KTlI2 (P4/mmm)

The starting structure is that of TlBr (Pm-3m), with Br replaced by I and half of the Tl replaced by K in one ordered arrangement.

Structure relaxed by PBE in the program VASP. Also run on that structure: G0W0@PBE (ABINIT) and r2SCAN (GPAW). Relaxed separately: the machine-learned potential MACE-MPA-0.

Computing times, on virtual CPUs of a shared server
Method | k-points | One run
PBE (VASP) | 7×7×4 | not given
r2SCAN (GPAW) | 7×7×4 | 3.3 min on 2 CPUs
HSE06@PBE (GPAW) | 4×4×2 | 42 s on 2 CPUs
G0W0@PBE (ABINIT) | 3×3×2 | not given
MACE-MPA-0 | n/a | under 1 s on 1 CPU
One run is the wall time to compute the 4-atom cell from scratch, at fixed geometry with those k-points, plus any analysis of its bands, orbitals and charges, which differs between methods.

The G0W0@PBE k-mesh misses a band edge, which was reached by a step of 0.30 eV along the PBE bands. Spin-orbit coupling is left out of the properties listed below, though the crystal holds I and Tl. The formation energy's elemental references include the I2 molecule.

The crystal is tetragonal, P4/mmm (No. 123), with a = 4.319 Å, c = 8.608 Å. Its sites are K 1b (0, 0, 1/2); I 2h (1/2, 1/2, 0.249); Tl 1a (0, 0, 0). K has 8 I at 3.74 Å; Tl has 8 I at 3.73 Å.

Property | Method and value
Band gap (eV) | PBE gives 2.60, G0W0@PBE gives 3.91, r2SCAN gives 2.96
Formation energy (eV/atom) | PBE gives −1.122, MACE-MPA-0 gives −1.156
Volume per atom (Å³) | PBE gives 40.14, MACE-MPA-0 gives 40.26
Bulk modulus (GPa) | PBE gives 14, MACE-MPA-0 gives 14
Mean electronic permittivity | PBE gives 4.55
Shear modulus (GPa) | PBE gives 6, MACE-MPA-0 gives 7
Debye temperature from elasticity (K) | PBE gives 105, MACE-MPA-0 gives 110
Highest TO phonon at Γ (cm⁻¹) | PBE gives 93, MACE-MPA-0 gives 110

In PBE the gap is indirect; the valence edge is mainly I p; the conduction edge is mainly Tl p.

At 0 K, PBE finds a vibration that is very soft or unstable, though PBE in the program Quantum ESPRESSO finds no imaginary vibration at the zone centre.